Relaxed structures: SiTe

In SiTe, one Si atom in 14 was replaced by Al, Ni or Ge. All runs used one cell of 28 atoms, in which the atoms and the lattice relaxed.

SiTe (R-3m), relaxed in BEEF-vdW (VASP):
{"group": "R-3m", "cell": {"a": 3.891, "c": 24.741}, "sites": [["Si", "6c", 0, 0, 0.1974], ["Te", "6c", 0, 0, 0.4087]]}

SiTe (R-3m), relaxed in LDA (CP2K):
{"group": "R-3m", "cell": {"a": 3.821, "c": 23.449}, "sites": [["Si", "6c", 0, 0, 0.1981], ["Te", "6c", 0, 0, 0.4049]]}

Al substituting for Si in SiTe (R-3m), 1 in 14, relaxed in r2SCAN+rVV10 (our DFT code):
{"group": "R3", "cell": {"a": 10.194, "c": 24.241}, "sites": [["Al", "3a", 0, 0, 0.2022], ["Si", "3a", 0, 0, 0.8005], ["Si", "9b", 0.0459, 0.8063, 0.8661], ["Si", "9b", 0.0482, 0.8088, 0.4669], ["Si", "9b", 0.1439, 0.4275, 0.1994], ["Si", "9b", 0.147, 0.433, 0.8002], ["Te", "3a", 0, 0, 0.4063], ["Te", "3a", 0, 0, 0.5926], ["Te", "9b", 0.0485, 0.809, 0.0718], ["Te", "9b", 0.0495, 0.8031, 0.2625], ["Te", "9b", 0.1413, 0.4296, 0.5928], ["Te", "9b", 0.1429, 0.4295, 0.4063]]}

Al substituting for Si in SiTe (R-3m), 1 in 14, relaxed in rVV10 (our DFT code):
{"group": "R3", "cell": {"a": 10.392, "c": 24.279}, "sites": [["Al", "3a", 0, 0, 0.2022], ["Si", "3a", 0, 0, 0.7989], ["Si", "9b", 0.0457, 0.8062, 0.8677], ["Si", "9b", 0.049, 0.8093, 0.4655], ["Si", "9b", 0.1439, 0.4276, 0.2011], ["Si", "9b", 0.1481, 0.4346, 0.7989], ["Te", "3a", 0, 0, 0.4042], ["Te", "3a", 0, 0, 0.595], ["Te", "9b", 0.0485, 0.8088, 0.0697], ["Te", "9b", 0.0492, 0.804, 0.2643], ["Te", "9b", 0.1416, 0.4295, 0.5952], ["Te", "9b", 0.1427, 0.4295, 0.4042]]}

Al substituting for Si in SiTe (R-3m), 1 in 14, relaxed in BEEF-vdW (VASP):
{"group": "R3", "cell": {"a": 10.285, "c": 25.072}, "sites": [["Al", "3a", 0, 0, 0.7994], ["Si", "3a", 0, 0, 0.1982], ["Si", "9b", 0.0473, 0.2335, 0.8652], ["Si", "9b", 0.0499, 0.2393, 0.4685], ["Si", "9b", 0.1396, 0.7128, 0.8018], ["Si", "9b", 0.1424, 0.7152, 0.1984], ["Te", "3a", 0, 0, 0.4101], ["Te", "3a", 0, 0, 0.591], ["Te", "9b", 0.0452, 0.237, 0.0764], ["Te", "9b", 0.0468, 0.2373, 0.2578], ["Te", "9b", 0.1363, 0.7162, 0.4067], ["Te", "9b", 0.1421, 0.7152, 0.5923]]}

Al substituting for Si in SiTe (R-3m), 1 in 14, relaxed in LDA (CP2K):
{"group": "R3", "cell": {"a": 10.097, "c": 23.685}, "sites": [["Al", "3a", 0, 0, 0.2026], ["Si", "3a", 0, 0, 0.8011], ["Si", "9b", 0.047, 0.807, 0.8655], ["Si", "9b", 0.0485, 0.8093, 0.4674], ["Si", "9b", 0.1436, 0.4277, 0.1987], ["Si", "9b", 0.146, 0.4317, 0.8008], ["Te", "3a", 0, 0, 0.4047], ["Te", "3a", 0, 0, 0.594], ["Te", "9b", 0.0485, 0.8091, 0.0705], ["Te", "9b", 0.0497, 0.8033, 0.2639], ["Te", "9b", 0.1418, 0.4295, 0.5943], ["Te", "9b", 0.143, 0.4295, 0.4047]]}

Ni substituting for Si in SiTe (R-3m), 1 in 14, relaxed in r2SCAN+rVV10 (our DFT code):
{"group": "R3", "cell": {"a": 10.062, "c": 24.164}, "sites": [["Ni", "3a", 0, 0, 0.7984], ["Si", "3a", 0, 0, 0.2033], ["Si", "9b", 0.0385, 0.1974, 0.8587], ["Si", "9b", 0.0469, 0.238, 0.4668], ["Si", "9b", 0.143, 0.7153, 0.8006], ["Si", "9b", 0.1465, 0.7223, 0.2023], ["Te", "3a", 0, 0, 0.4053], ["Te", "3a", 0, 0, 0.5961], ["Te", "9b", 0.0456, 0.2373, 0.2623], ["Te", "9b", 0.0471, 0.238, 0.0723], ["Te", "9b", 0.1425, 0.7141, 0.5959], ["Te", "9b", 0.1457, 0.7131, 0.4066]]}

Ni substituting for Si in SiTe (R-3m), 1 in 14, relaxed in rVV10 (our DFT code):
{"group": "R3", "cell": {"a": 10.288, "c": 24.169}, "sites": [["Ni", "3a", 0, 0, 0.202], ["Si", "3a", 0, 0, 0.794], ["Si", "9b", 0.0468, 0.8078, 0.8675], ["Si", "9b", 0.0568, 0.813, 0.463], ["Si", "9b", 0.1414, 0.4296, 0.2017], ["Si", "9b", 0.177, 0.4718, 0.807], ["Te", "3a", 0, 0, 0.4025], ["Te", "3a", 0, 0, 0.5972], ["Te", "9b", 0.0471, 0.8123, 0.2619], ["Te", "9b", 0.0483, 0.8094, 0.0688], ["Te", "9b", 0.1428, 0.4298, 0.5965], ["Te", "9b", 0.1429, 0.4292, 0.4017]]}

Ni substituting for Si in SiTe (R-3m), 1 in 14, relaxed in BEEF-vdW (VASP):
{"group": "R3", "cell": {"a": 10.158, "c": 24.842}, "sites": [["Ni", "3a", 0, 0, 0.7996], ["Si", "3a", 0, 0, 0.2011], ["Si", "9b", 0.039, 0.2022, 0.8593], ["Si", "9b", 0.0479, 0.2383, 0.4679], ["Si", "9b", 0.1417, 0.7136, 0.8014], ["Si", "9b", 0.1456, 0.7211, 0.2007], ["Te", "3a", 0, 0, 0.4075], ["Te", "3a", 0, 0, 0.5937], ["Te", "9b", 0.0445, 0.2372, 0.2595], ["Te", "9b", 0.0468, 0.2381, 0.0743], ["Te", "9b", 0.1415, 0.7139, 0.5944], ["Te", "9b", 0.1444, 0.7134, 0.4084]]}

Ni substituting for Si in SiTe (R-3m), 1 in 14, relaxed in LDA (CP2K):
{"group": "R3", "cell": {"a": 9.985, "c": 23.329}, "sites": [["Ni", "3a", 0, 0, 0.7977], ["Si", "3a", 0, 0, 0.2021], ["Si", "9b", 0.0394, 0.2001, 0.8583], ["Si", "9b", 0.0468, 0.237, 0.4676], ["Si", "9b", 0.144, 0.7165, 0.8017], ["Si", "9b", 0.1463, 0.7211, 0.2015], ["Te", "3a", 0, 0, 0.4027], ["Te", "3a", 0, 0, 0.5984], ["Te", "9b", 0.0437, 0.2379, 0.2638], ["Te", "9b", 0.0482, 0.2381, 0.0705], ["Te", "9b", 0.1423, 0.7147, 0.5984], ["Te", "9b", 0.146, 0.7133, 0.4047]]}
